Crystal record: Ti2Ru2CoCuAl2 (I-4)

Ti2Ru2CoCuAl2 was built from Ti2Rh2CoCuAl2 (P-4m2) by replacing Rh by Ru, then rearranging the Cu and Ru atoms into a pattern of space group I-4.

Our DFT code relaxed the cell in r2SCAN, with our DFT code's soft PAW datasets, plane waves to 500 eV, Gaussian smearing of 0.1 eV. That geometry also served for the hybrid HSE06 (our DFT code). A copy was also relaxed with PBEsol (our DFT code).

Computing times, on virtual CPUs of a shared AMD EPYC server
Method | k-points | One run
r2SCAN (our DFT code) | 6×6×6 | 2.9 min on 1 CPU
r2SCAN (VASP) | 6×6×6 | not given
PBEsol (our DFT code) | 6×6×6 | 1.9 min on 1 CPU
r2SCAN+rVV10 (our DFT code) | 6×6×6 | 1.9 min on 1 CPU
HSE06 (our DFT code) | 6×6×6 | 1.8 min on 12 CPUs
One run is the wall time to compute the 16-atom cell from scratch, at fixed geometry with those k-points, plus any analysis of its bands, orbitals and charges, which differs between methods.

The properties listed below are for a state with no moment on Co. HSE06 tends to make a metal's bands too wide and its moments too large, so a GGA is often nearer to measurement. The density of states is a broadened average over interpolated bands, and can be 20% or more from the value at the Fermi level itself.

The crystal is tetragonal (I-4). Its primitive cell in extended XYZ format, in Å:
16
Lattice="-4.2369 4.2369 0 -4.2369 -4.2369 0 4.2369 0 5.9428" pbc="T T T"
Al -0.003 2.106 4.476
Al 0.003 -2.106 4.476
Al -6.367 0.003 1.466
Al -2.106 -0.003 1.466
Ti -4.255 -2.091 1.469
Ti -4.219 2.091 1.469
Ti 2.146 0.018 4.474
Ti -2.146 -0.018 4.474
Co -4.237 0 5.933
Co -4.237 0 0.009
Ru -2.118 -2.118 2.946
Ru -2.118 2.118 2.997
Ru -2.118 2.118 0
Ru -4.237 0 2.971
Cu -2.118 -2.118 0
Cu 0 0 2.971

At 0 K, the machine-learned potential MACE-MPA-0 finds no imaginary vibration in a supercell of 64 atoms. In r2SCAN another ordering, of space group P-4m2, lies 16 meV/atom lower.

Property | Method and value
Formation energy (eV/atom) | r2SCAN gives −0.654, PBEsol gives −0.618
Volume per atom (Å³) | r2SCAN gives 13.33, PBEsol gives 13.17
Density of states within 0.4 eV of E_F (states/eV per atom) | r2SCAN gives 0.42, HSE06 gives 0.31, PBEsol gives 0.46

It has no band gap in r2SCAN. It has none in HSE06 either.